Crystal record: C14H12F4At2N2 (P21/c)

C14H12F4At2N2 was built from C14H12F4I2N2 (P21/c) by replacing I by At. The last HSE06+D3 run on this cell left a force of 0.07 eV/Å, so it isn't at rest in the electronic state that this run found.

Method
Structure relaxed by HSE06+D3 in the program VASP. Relaxed separately: r2SCAN+D3(BJ) (our DFT code).

Computing times, on virtual CPUs of a shared AMD EPYC server
Method | k-points | One run
HSE06+D3 (VASP) | 2×3×2 | not given
r2SCAN+D3(BJ) (our DFT code) | 2×4×2 | 88 s on 4 CPUs
r2SCAN-L (VASP) | 2×4×2 | not given
r2SCAN+D4 (VASP) | 2×4×2 | not given
One run is the wall time to compute the 68-atom cell from scratch, at fixed geometry with those k-points, plus any analysis of its bands, orbitals and charges, which differs between methods. Semilocal runs correct the energies, forces and stresses of HSE06+D3 (VASP) for a coarse k-mesh, and a single run's time leaves them out.

The formation energy's elemental references include diamond-cubic C. Spin-orbit coupling splits the 6p bands of At by 2 eV or more, so the gaps, masses and densities of states of a method without it are rough. HSE06+D3 (VASP): In tests on layered crystals, this functional mostly had a layer's own lattice within 1%, but put the layers 2 to 3% too far apart. The HSE06+D3 k-mesh is coarse, which can put its gap about 0.05 eV off.

Structure
The crystal is monoclinic, P21/c (No. 14), with a = 11.360 Å, b = 5.550 Å, c = 13.830 Å, β = 108.1°. Its sites are H 4e (0.2575, 0.754, 0.1664), 4e (0.1835, 0.910, 0.2429), 4e (0.2752, 0.068, 0.1839), 4e (0.0279, 0.965, 0.3524), 4e (0.1320, 0.398, 0.1851), 4e (0.0345, 0.231, 0.2359); C 4e (0.4107, 0.321, 0.4975), 4e (0.4126, 0.441, 0.4103), 4e (1/2, 0.116, 0.0875), 4e (0.0994, 0.959, 0.0823), 4e (0.0171, 0.149, 0.0797), 4e (0.2095, 0.919, 0.1734), 4e (0.0397, 0.320, 0.1669); N 4e (0.0809, 0.814, 0.0021); F 4e (0.3275, 0.391, 0.3206), 4e (0.5047, 0.227, 0.1748); At 4e (0.2719, 0.045, 0.4952).

Properties
Property | HSE06+D3 | r2SCAN+D3(BJ)
Band gap (eV) | 4.15 | 3.22
Formation energy (eV/atom) | n/a | −0.299
Volume per atom (Å³) | 12.19 | 11.99

In HSE06+D3 the gap is direct; the valence edge is mainly At p and C p; the conduction edge is mainly N p and C p. The hybrid revM06 in the program VASP has no result, as it failed a test of convergence. The machine-learned potential PET-MAD-S 1.6+D3(BJ) has no result, as it relaxes the crystal to another structure.

Stability
At 0 K, rVV10 in our DFT code finds it unstable, with imaginary vibration at the zone centre (down to 78i cm⁻¹).